BeZn5S6 (P3m1)

BeZn5S6 was derived from BeZn5Te6 (P3m1; itself made from ZnTe by substitution) by replacing Te by S.

Our DFT code relaxed the cell in r2SCAN, with our DFT code's soft PAW datasets, plane waves to 500 eV, Gaussian smearing of 0.02 eV. A copy was also relaxed with the hybrid HSE06 (VASP).

Computing times, on virtual CPUs of a shared AMD EPYC server
Method | k-points | One run
r2SCAN (our DFT code) | 9×9×2 | 50 s on 1 CPU
mBJ (VASP) | 9×9×2 | not given
HSE06 (VASP) | 4×4×1 | not given
One run is the wall time to compute the 12-atom cell from scratch, at fixed geometry with those k-points, plus any analysis of its bands, orbitals and charges, which differs between methods. Semilocal runs correct the energies, forces and stresses of HSE06 (VASP) for a coarse k-mesh, and a single run's time leaves them out.

In a related crystal, the mean lattice thermal conductivity at 300 K still moved with a new fit of force constants to other supercells, with denser k-meshes, and a denser mesh of phonons. The formation energy's elemental references include the S8 molecule. For the thermal conductivity, force constants were fitted to randomly displaced supercells, with k-meshes of their own, for the phonons' Boltzmann equation with three-phonon, four-phonon and isotope scattering. The crystal is perfect, ordered and at its 0 K volume, and conduction and scattering by electrons are left out. With r2SCAN or PBEsol, half of about 90 measured crystals came within a fifth and nine in ten within a factor of 2, not counting the softest and most anharmonic, for which no value is given. A random alloy can conduct several times less than an ordered one, and tens of times less if its masses differ widely. A learned potential lacks long-range dipole forces, and is typically 10 to 25% from DFT. The HSE06 k-mesh is coarse, which can put its gap about 0.05 eV off.

data_BeZn5S6
_symmetry_space_group_name_H-M 'P3m1'
_symmetry_Int_Tables_number 156
_cell_length_a 3.746
_cell_length_b 3.746
_cell_length_c 18.511
_cell_angle_alpha 90
_cell_angle_beta 90
_cell_angle_gamma 120
loop_
_atom_site_label
_atom_site_fract_x
_atom_site_fract_y
_atom_site_fract_z
Be1 0.3333 0.6667 0.0014
Zn1 0.6667 0.3333 0.1598
Zn2 0.3333 0.6667 0.3301
Zn3 0.6667 0.3333 0.5004
Zn4 0.3333 0.6667 0.6707
Zn5 0.6667 0.3333 0.8413
S1 0.3333 0.6667 0.1151
S2 0.6667 0.3333 0.2854
S3 0.3333 0.6667 0.4558
S4 0.6667 0.3333 0.6261
S5 0.3333 0.6667 0.7964
S6 0.6667 0.3333 0.9674

At 0 K, r2SCAN finds no imaginary vibration at the zone centre.

Property | r2SCAN | HSE06
Band gap (eV) | 3.03 | 3.63
Formation energy (eV/atom) | −1.008 | −0.946
Volume per atom (Å³) | 18.75 | 19.00
Mean lattice thermal conductivity at 300 K (W/(m K)) | 18.3 | n/a

In r2SCAN the gap is direct; the valence edge is mainly S p; the conduction edge is mainly Zn s and S s.